BaRu2AsP (I4mm)

This crystal was derived from BaRh2AsP (I4mm) by replacing Rh by Ru.

Method
Our DFT code relaxed the cell in r2SCAN, with our DFT code's soft PAW datasets, plane waves to 500 eV, Gaussian smearing of 0.1 eV. A copy was also relaxed with the hybrid HSE06 (our DFT code).

Computing times, on virtual CPUs of a shared AMD EPYC server
Method | k-points | One run
r2SCAN (our DFT code) | 9×9×9 | 56 s on 1 CPU
rSCAN (GPAW) | 9×9×9 | not given
HISS (our DFT code) | 7×7×7 | 53 s on 4 CPUs
HSE06 (our DFT code) | 7×7×7 | 53 s on 4 CPUs
PBEsol+DMFT (w2dynamics) | 10×10×10 | not given
One run is the wall time to compute the 5-atom cell from scratch, at fixed geometry with those k-points, plus any analysis of its bands, orbitals and charges, which differs between methods. DMFT's k-points and times are for primitive cells, which can have fewer atoms, and one run covers its bands and all the iterations of its loop.

The formation energy's elemental references include orthorhombic P. The plasma energy is the unscreened one, from the bands' slopes on the Fermi surface, which was sampled on a fine grid of its own, and not on the k-mesh. It is not the plasmon's energy, which is shifted by transitions between bands. Among metals that have been measured, Drude fits to optical data mostly come within 10% of such values for simple and noble metals. They are up to about 40% lower for transition metals and their compounds, and lower still for strongly correlated ones. The mean over directions is a root mean square. The resistivity is only the part that phonons cause in a perfect, ordered crystal, by the Boltzmann equation with harmonic phonons and no thermal expansion. In tests, half of 74 compounds measured 1.1 to 2 times r2SCAN's value, or 1.2 to 2.1 times PBEsol's, in part from their defects. A quarter measured more, carbides often several times as much, and a few about a third less than was computed. The mean over directions is the inverse of the mean conductivity, and is near a polycrystal's value. HSE06 tends to make a metal's bands too wide and its moments too large, so a GGA is often nearer to measurement.

Structure
The crystal is tetragonal (I4mm). Its primitive cell in extended XYZ format, in Å:
5
Lattice="-4.09 0 0 0 4.09 0 2.045 -2.045 -6.1847" pbc="T T T"
P 0 0 -4.271
As -2.045 2.045 -1.904
Ru -2.045 0 -3.204
Ru 0 2.045 -3.204
Ba 0 0 -0.023

Properties
Method | Formation energy (eV/atom) | Volume per atom (Å³) | Resistivity from phonons at 300 K (mean over directions), in μΩ cm | Drude plasma energy (mean over directions), in eV
r2SCAN | −0.955 | 20.69 | 26.8 | 3.13
HSE06 | −0.996 | 20.35 | n/a | n/a

It has no band gap in r2SCAN, and the states at the Fermi level are mainly Ru d. It has none in HISS or HSE06 either. Dynamical mean-field theory (PBEsol+DMFT in w2dynamics; U = 4.7 eV and J = 0.62 eV on Ru d; a static U of 2 eV on As p and 2 eV on P p) describes the paramagnet at 600 K. Such results depend on U and J, and some true Mott insulators stay metals. The paramagnet is a Fermi liquid. It has a mass enhancement of 1.1 and no large unscreened d moment.

Stability
At 0 K, r2SCAN finds no imaginary vibration in a supercell of 320 atoms.